Relaxed structures: GeSi2O6

In GeSi2O6, one Ge atom in 4 was replaced by V, Ga or In. All runs used one cell of 36 atoms, in which the atoms and the lattice relaxed.

V substituting for Ge in GeSi2O6 (C2), 1 in 4, spin-polarized, relaxed in PBEsol (VASP):
36
Lattice="0.0318 4.9343 5.5103 0.0318 -4.9343 5.5103 8.8133 0 0.0495" pbc="T T T"
O 3.748 0.791 1.483
O 1.242 1.251 2.103
O 5.762 -1.213 2.171
V 4.423 -0.216 2.78
Ge 0.016 2.292 2.755
O 3.083 -1.213 3.389
O 7.603 1.251 3.457
O 0.63 3.3 4.034
O 0.558 -1.613 4.073
O 5.097 0.791 4.077
Si 6.481 -3.602 4.635
Si 2.013 -1.14 4.629
Si 2.069 3.791 4.608
Si 6.514 1.32 4.667
O 1.881 -4.569 5.176
O 6.317 -2.103 5.239
O 1.889 0.366 5.222
O 6.351 2.832 5.232
O 6.988 -4.568 5.848
O 2.525 -2.102 5.838
O 2.56 2.831 5.831
O 6.996 0.365 5.894
Si 2.363 -3.614 6.403
Si 2.396 1.332 6.435
Si 6.864 3.794 6.441
Si 6.807 -1.144 6.462
O 8.247 -1.634 7.036
O 3.845 0.848 6.999
O 8.319 3.321 6.997
O 5.703 -1.192 7.662
O 1.317 1.286 7.659
Ge 4.454 -0.156 8.29
Ge 0.048 2.312 8.265
O 3.206 -1.192 8.919
O 7.592 1.286 8.921
O 5.064 0.848 9.581
